Relaxed structures: Hf3Si2

The amount of Nb in Hf3Si2 was varied, by putting it in place of one Hf atom (6-fold site) in cells of 60, 40 and 20 atoms. In each cell the atoms and the lattice relaxed.

Hf3Si2 (P4/mbm), relaxed in LDA (VASP):
{"group": "P4/mbm", "cell": {"a": 6.934, "c": 3.574}, "sites": [["Hf", "2a", 0, 0, 0], ["Hf", "4h", 0.1745, 0.6745, 0.5], ["Si", "4g", 0.1236, 0.3764, 0]]}

Hf3Si2 (P4/mbm), relaxed in MS0 (VASP):
{"group": "P4/mbm", "cell": {"a": 6.976, "c": 3.631}, "sites": [["Hf", "2a", 0, 0, 0], ["Hf", "4h", 0.1746, 0.6746, 0.5], ["Si", "4g", 0.1233, 0.3767, 0]]}

Hf3Si2 (P4/mbm), relaxed in HISS (our DFT code):
{"group": "P4/mbm", "cell": {"a": 6.986, "c": 3.674}, "sites": [["Hf", "2a", 0, 0, 0], ["Hf", "4h", 0.1725, 0.6725, 0.5], ["Si", "4g", 0.1241, 0.3759, 0]]}

Nb substituting for Hf (6-fold site) in Hf3Si2 (P4/mbm), 2.78% Nb, relaxed in r2SCAN (our DFT code):
{"group": "Imm2", "cell": {"a": 9.899, "b": 21.898, "c": 9.889}, "sites": [["Hf", "2a", 0, 0, 0.1728], ["Hf", "2a", 0, 0, 0.827], ["Hf", "2b", 0, 0.5, 0.172], ["Hf", "4c", 0.1726, 0, 0.5009], ["Hf", "4c", 0.1734, 0.5, 0.4998], ["Hf", "4d", 0, 0.1666, 0.1735], ["Hf", "4d", 0, 0.1666, 0.8271], ["Hf", "4d", 0, 0.3332, 0.8266], ["Hf", "4d", 0, 0.3338, 0.1727], ["Hf", "8e", 0.1726, 0.3337, 0.5012], ["Hf", "8e", 0.1737, 0.1663, 0.4991], ["Hf", "8e", 0.249, 0.4179, 0.7505], ["Hf", "8e", 0.2497, 0.4168, 0.2498], ["Hf", "8e", 0.25, 0.2506, 0.25], ["Nb", "2b", 0, 0.5, 0.8277], ["Si", "4d", 0, 0.0831, 0.376], ["Si", "4d", 0, 0.0834, 0.6237], ["Si", "4d", 0, 0.2497, 0.6236], ["Si", "4d", 0, 0.2502, 0.3763], ["Si", "4d", 0, 0.4168, 0.3769], ["Si", "4d", 0, 0.4181, 0.6257], ["Si", "8e", 0.123, 0.4174, 0.9983], ["Si", "8e", 0.1238, 0.25, 0.9998], ["Si", "8e", 0.1238, 0.0834, 0.0002]]}

Nb substituting for Hf (6-fold site) in Hf3Si2 (P4/mbm), 2.78% Nb, relaxed in PBEsol (our DFT code):
{"group": "Imm2", "cell": {"a": 9.874, "b": 21.54, "c": 9.863}, "sites": [["Hf", "2a", 0, 0, 0.8273], ["Hf", "2b", 0, 0.5, 0.174], ["Hf", "2b", 0, 0.5, 0.8263], ["Hf", "4c", 0.1735, 0.5, 0.4993], ["Hf", "4c", 0.1741, 0, 0.5001], ["Hf", "4d", 0, 0.1663, 0.8266], ["Hf", "4d", 0, 0.1668, 0.1742], ["Hf", "4d", 0, 0.3334, 0.1737], ["Hf", "4d", 0, 0.3334, 0.8258], ["Hf", "8e", 0.1733, 0.1663, 0.4987], ["Hf", "8e", 0.1747, 0.3337, 0.5009], ["Hf", "8e", 0.2493, 0.0822, 0.2496], ["Hf", "8e", 0.2497, 0.0832, 0.7503], ["Hf", "8e", 0.25, 0.2496, 0.75], ["Nb", "2a", 0, 0, 0.1727], ["Si", "4d", 0, 0.0818, 0.3739], ["Si", "4d", 0, 0.0832, 0.6233], ["Si", "4d", 0, 0.2498, 0.6238], ["Si", "4d", 0, 0.2503, 0.3763], ["Si", "4d", 0, 0.4165, 0.3764], ["Si", "4d", 0, 0.4169, 0.6239], ["Si", "8e", 0.1231, 0.0826, 0.0017], ["Si", "8e", 0.1239, 0.2501, 0.0001], ["Si", "8e", 0.1239, 0.4166, 0.9999]]}

Nb substituting for Hf (6-fold site) in Hf3Si2 (P4/mbm), 2.78% Nb, relaxed in HISS (our DFT code):
{"group": "Imm2", "cell": {"a": 9.872, "b": 21.995, "c": 9.863}, "sites": [["Hf", "2a", 0, 0, 0.1718], ["Hf", "2a", 0, 0, 0.8276], ["Hf", "2b", 0, 0.5, 0.171], ["Hf", "4c", 0.1719, 0, 0.5012], ["Hf", "4c", 0.1728, 0.5, 0.4998], ["Hf", "4d", 0, 0.1666, 0.173], ["Hf", "4d", 0, 0.1667, 0.8281], ["Hf", "4d", 0, 0.3331, 0.8273], ["Hf", "4d", 0, 0.3338, 0.1719], ["Hf", "8e", 0.1718, 0.3338, 0.5014], ["Hf", "8e", 0.173, 0.1661, 0.4988], ["Hf", "8e", 0.2487, 0.4182, 0.7506], ["Hf", "8e", 0.2496, 0.4167, 0.2497], ["Hf", "8e", 0.25, 0.2509, 0.25], ["Nb", "2b", 0, 0.5, 0.8283], ["Si", "4d", 0, 0.083, 0.3754], ["Si", "4d", 0, 0.0835, 0.6242], ["Si", "4d", 0, 0.2496, 0.6241], ["Si", "4d", 0, 0.2502, 0.3758], ["Si", "4d", 0, 0.4169, 0.3766], ["Si", "4d", 0, 0.4182, 0.6265], ["Si", "8e", 0.1233, 0.4175, 0.998], ["Si", "8e", 0.1243, 0.0834, 0.0002], ["Si", "8e", 0.1243, 0.25, 0.9997]]}

Nb substituting for Hf (6-fold site) in Hf3Si2 (P4/mbm), 2.78% Nb, relaxed in HSE06 (our DFT code):
{"group": "Imm2", "cell": {"a": 9.903, "b": 22.027, "c": 9.893}, "sites": [["Hf", "2a", 0, 0, 0.8287], ["Hf", "2b", 0, 0.5, 0.1725], ["Hf", "2b", 0, 0.5, 0.828], ["Hf", "4c", 0.172, 0.5, 0.4989], ["Hf", "4c", 0.1729, 0, 0.5002], ["Hf", "4d", 0, 0.1662, 0.8279], ["Hf", "4d", 0, 0.1668, 0.1729], ["Hf", "4d", 0, 0.3333, 0.1721], ["Hf", "4d", 0, 0.3334, 0.827], ["Hf", "8e", 0.1719, 0.1662, 0.4986], ["Hf", "8e", 0.1731, 0.3338, 0.5012], ["Hf", "8e", 0.2488, 0.0818, 0.2494], ["Hf", "8e", 0.2496, 0.0833, 0.7503], ["Hf", "8e", 0.25, 0.2492, 0.75], ["Nb", "2a", 0, 0, 0.1717], ["Si", "4d", 0, 0.0817, 0.3735], ["Si", "4d", 0, 0.0831, 0.6235], ["Si", "4d", 0, 0.2498, 0.6242], ["Si", "4d", 0, 0.2503, 0.3759], ["Si", "4d", 0, 0.4165, 0.3758], ["Si", "4d", 0, 0.417, 0.6246], ["Si", "8e", 0.1233, 0.0825, 0.002], ["Si", "8e", 0.1243, 0.4166, 0.9998], ["Si", "8e", 0.1243, 0.25, 0.0003]]}

Nb substituting for Hf (6-fold site) in Hf3Si2 (P4/mbm), 4.17% Nb, relaxed in r2SCAN (our DFT code):
{"group": "Imm2", "cell": {"a": 9.897, "b": 14.58, "c": 9.884}, "sites": [["Hf", "2a", 0, 0, 0.828], ["Hf", "2b", 0, 0.5, 0.1726], ["Hf", "2b", 0, 0.5, 0.8268], ["Hf", "4c", 0.1726, 0.5, 0.4996], ["Hf", "4c", 0.1735, 0, 0.5002], ["Hf", "4d", 0, 0.2496, 0.8271], ["Hf", "4d", 0, 0.2499, 0.1734], ["Hf", "8e", 0.1733, 0.2501, 0.4995], ["Hf", "8e", 0.2491, 0.1238, 0.2496], ["Hf", "8e", 0.2497, 0.1246, 0.7502], ["Nb", "2a", 0, 0, 0.1724], ["Si", "4d", 0, 0.1231, 0.3745], ["Si", "4d", 0, 0.1251, 0.6231], ["Si", "4d", 0, 0.3748, 0.624], ["Si", "4d", 0, 0.375, 0.3762], ["Si", "8e", 0.1231, 0.1241, 0.0015], ["Si", "8e", 0.1238, 0.3748, 0.0002]]}

Nb substituting for Hf (6-fold site) in Hf3Si2 (P4/mbm), 4.17% Nb, relaxed in PBEsol (our DFT code):
{"group": "Imm2", "cell": {"a": 9.856, "b": 14.406, "c": 9.84}, "sites": [["Hf", "2a", 0, 0, 0.8273], ["Hf", "2b", 0, 0.5, 0.1732], ["Hf", "2b", 0, 0.5, 0.8263], ["Hf", "4c", 0.1731, 0.5, 0.4997], ["Hf", "4c", 0.1739, 0, 0.5003], ["Hf", "4d", 0, 0.2495, 0.8268], ["Hf", "4d", 0, 0.2498, 0.1739], ["Hf", "8e", 0.1737, 0.2501, 0.4994], ["Hf", "8e", 0.2493, 0.1239, 0.2496], ["Hf", "8e", 0.2498, 0.1248, 0.7503], ["Nb", "2a", 0, 0, 0.1725], ["Si", "4d", 0, 0.1228, 0.3741], ["Si", "4d", 0, 0.1251, 0.6233], ["Si", "4d", 0, 0.3748, 0.6241], ["Si", "4d", 0, 0.375, 0.3761], ["Si", "8e", 0.1233, 0.124, 0.0016], ["Si", "8e", 0.1239, 0.3748, 0.0002]]}

Nb substituting for Hf (6-fold site) in Hf3Si2 (P4/mbm), 4.17% Nb, relaxed in HISS (our DFT code):
{"group": "Imm2", "cell": {"a": 9.87, "b": 14.633, "c": 9.86}, "sites": [["Hf", "2a", 0, 0, 0.8291], ["Hf", "2b", 0, 0.5, 0.1717], ["Hf", "2b", 0, 0.5, 0.8276], ["Hf", "4c", 0.172, 0.5, 0.4994], ["Hf", "4c", 0.1729, 0, 0.5001], ["Hf", "4d", 0, 0.2496, 0.8276], ["Hf", "4d", 0, 0.25, 0.1726], ["Hf", "8e", 0.1725, 0.2501, 0.4996], ["Hf", "8e", 0.2488, 0.1237, 0.2495], ["Hf", "8e", 0.2497, 0.1243, 0.7503], ["Nb", "2a", 0, 0, 0.1719], ["Si", "4d", 0, 0.123, 0.3738], ["Si", "4d", 0, 0.1249, 0.6234], ["Si", "4d", 0, 0.3749, 0.6246], ["Si", "4d", 0, 0.375, 0.3757], ["Si", "8e", 0.1235, 0.124, 0.0018], ["Si", "8e", 0.1243, 0.3748, 0.0002]]}

Nb substituting for Hf (6-fold site) in Hf3Si2 (P4/mbm), 4.17% Nb, relaxed in HSE06 (our DFT code):
{"group": "Imm2", "cell": {"a": 9.903, "b": 14.653, "c": 9.89}, "sites": [["Hf", "2a", 0, 0, 0.8288], ["Hf", "2b", 0, 0.5, 0.1718], ["Hf", "2b", 0, 0.5, 0.8276], ["Hf", "4c", 0.1721, 0.5, 0.4994], ["Hf", "4c", 0.1731, 0, 0.5002], ["Hf", "4d", 0, 0.2496, 0.8275], ["Hf", "4d", 0, 0.2499, 0.1728], ["Hf", "8e", 0.1726, 0.2502, 0.4995], ["Hf", "8e", 0.2489, 0.1237, 0.2495], ["Hf", "8e", 0.2497, 0.1244, 0.7503], ["Nb", "2a", 0, 0, 0.1718], ["Si", "4d", 0, 0.1228, 0.3737], ["Si", "4d", 0, 0.125, 0.6235], ["Si", "4d", 0, 0.3749, 0.6246], ["Si", "4d", 0, 0.375, 0.3756], ["Si", "8e", 0.1235, 0.1239, 0.0018], ["Si", "8e", 0.1243, 0.3747, 0.0002]]}

Nb substituting for Hf (6-fold site) in Hf3Si2 (P4/mbm), 8.33% Nb, relaxed in r2SCAN (our DFT code):
{"group": "Imm2", "cell": {"a": 7.261, "b": 9.895, "c": 9.866}, "sites": [["Hf", "2a", 0, 0, 0.1736], ["Hf", "2a", 0, 0, 0.8281], ["Hf", "2b", 0, 0.5, 0.3272], ["Hf", "4d", 0, 0.1716, 0.4967], ["Hf", "4d", 0, 0.3255, 0.0021], ["Hf", "8e", 0.2454, 0.2505, 0.7499], ["Nb", "2b", 0, 0.5, 0.6715], ["Si", "4c", 0.2445, 0.5, 0.8745], ["Si", "4c", 0.249, 0, 0.6233], ["Si", "8e", 0.2474, 0.3769, 0.5018]]}

Nb substituting for Hf (6-fold site) in Hf3Si2 (P4/mbm), 8.33% Nb, relaxed in PBEsol (our DFT code):
{"group": "Imm2", "cell": {"a": 7.158, "b": 9.864, "c": 9.83}, "sites": [["Hf", "2a", 0, 0, 0.3278], ["Hf", "2a", 0, 0, 0.6741], ["Hf", "2b", 0, 0.5, 0.8268], ["Hf", "4d", 0, 0.1721, 0.9967], ["Hf", "4d", 0, 0.3249, 0.5019], ["Hf", "8e", 0.2463, 0.2503, 0.25], ["Nb", "2b", 0, 0.5, 0.1718], ["Si", "4c", 0.2441, 0.5, 0.3741], ["Si", "4c", 0.249, 0, 0.1234], ["Si", "8e", 0.2473, 0.3767, 0.0019]]}

Nb substituting for Hf (6-fold site) in Hf3Si2 (P4/mbm), 8.33% Nb, relaxed in LDA (VASP):
{"group": "Imm2", "cell": {"a": 7.093, "b": 9.808, "c": 9.773}, "sites": [["Hf", "2a", 0, 0, 0.3273], ["Hf", "2a", 0, 0, 0.6745], ["Hf", "2b", 0, 0.5, 0.8264], ["Hf", "4d", 0, 0.1726, 0.9967], ["Hf", "4d", 0, 0.3244, 0.5019], ["Hf", "8e", 0.2465, 0.2502, 0.25], ["Nb", "2b", 0, 0.5, 0.1722], ["Si", "4c", 0.2442, 0.5, 0.3743], ["Si", "4c", 0.249, 0, 0.1233], ["Si", "8e", 0.2474, 0.3767, 0.0018]]}

Nb substituting for Hf (6-fold site) in Hf3Si2 (P4/mbm), 8.33% Nb, relaxed in MS0 (VASP):
{"group": "Imm2", "cell": {"a": 7.223, "b": 9.852, "c": 9.822}, "sites": [["Hf", "2a", 0, 0, 0.3269], ["Hf", "2a", 0, 0, 0.6746], ["Hf", "2b", 0, 0.5, 0.8265], ["Hf", "4d", 0, 0.1727, 0.9966], ["Hf", "4d", 0, 0.3245, 0.5021], ["Hf", "8e", 0.2458, 0.2504, 0.2499], ["Nb", "2b", 0, 0.5, 0.1726], ["Si", "4c", 0.2445, 0.5, 0.3747], ["Si", "4c", 0.2492, 0, 0.123], ["Si", "8e", 0.2477, 0.377, 0.0018]]}

Nb substituting for Hf (6-fold site) in Hf3Si2 (P4/mbm), 8.33% Nb, relaxed in HISS (our DFT code):
{"group": "Imm2", "cell": {"a": 7.277, "b": 9.869, "c": 9.842}, "sites": [["Hf", "2a", 0, 0, 0.1732], ["Hf", "2a", 0, 0, 0.8291], ["Hf", "2b", 0, 0.5, 0.3275], ["Hf", "4d", 0, 0.1708, 0.4962], ["Hf", "4d", 0, 0.3261, 0.0025], ["Hf", "8e", 0.2437, 0.2507, 0.7497], ["Nb", "2b", 0, 0.5, 0.6706], ["Si", "4c", 0.2438, 0.5, 0.8738], ["Si", "4c", 0.2487, 0, 0.6236], ["Si", "8e", 0.2472, 0.3767, 0.5021]]}

Nb substituting for Hf (6-fold site) in Hf3Si2 (P4/mbm), 8.33% Nb, relaxed in HSE06 (our DFT code):
{"group": "Imm2", "cell": {"a": 7.286, "b": 9.904, "c": 9.874}, "sites": [["Hf", "2a", 0, 0, 0.3289], ["Hf", "2a", 0, 0, 0.6733], ["Hf", "2b", 0, 0.5, 0.8274], ["Hf", "4d", 0, 0.1709, 0.9962], ["Hf", "4d", 0, 0.326, 0.5025], ["Hf", "8e", 0.2439, 0.2506, 0.2498], ["Nb", "2b", 0, 0.5, 0.1706], ["Si", "4c", 0.2436, 0.5, 0.3737], ["Si", "4c", 0.2486, 0, 0.1237], ["Si", "8e", 0.247, 0.3766, 0.0021]]}
